Relaxed structures: ZrZn2

In ZrZn2, one Zr atom in 8 was replaced by Ti, Mo or Ta. All runs used one cell of 24 atoms, in which the atoms and the lattice relaxed.

Ti substituting for Zr in ZrZn2 (Fd-3m), 1 in 8, relaxed in PBEsol (VASP):
{"group": "P-43m", "cell": {"a": 7.257}, "sites": [["Ti", "1b", 0.5, 0.5, 0.5], ["Zn", "4e", 0.1252, 0.1252, 0.1252], ["Zn", "12i", 0.127, 0.3759, 0.3759], ["Zr", "3d", 0, 0, 0.5], ["Zr", "4e", 0.2528, 0.2528, 0.7472]]}

Mo substituting for Zr in ZrZn2 (Fd-3m), 1 in 8, relaxed in PBEsol (VASP):
{"group": "P-43m", "cell": {"a": 7.234}, "sites": [["Mo", "1b", 0.5, 0.5, 0.5], ["Zn", "4e", 0.125, 0.125, 0.125], ["Zn", "12i", 0.1284, 0.3763, 0.3763], ["Zr", "3d", 0, 0, 0.5], ["Zr", "4e", 0.2585, 0.2585, 0.7415]]}

Ta substituting for Zr in ZrZn2 (Fd-3m), 1 in 8, relaxed in PBEsol (VASP):
{"group": "P-43m", "cell": {"a": 7.253}, "sites": [["Ta", "1b", 0.5, 0.5, 0.5], ["Zn", "4e", 0.1253, 0.1253, 0.1253], ["Zn", "12i", 0.1279, 0.3764, 0.3764], ["Zr", "3d", 0, 0, 0.5], ["Zr", "4e", 0.2533, 0.2533, 0.7467]]}
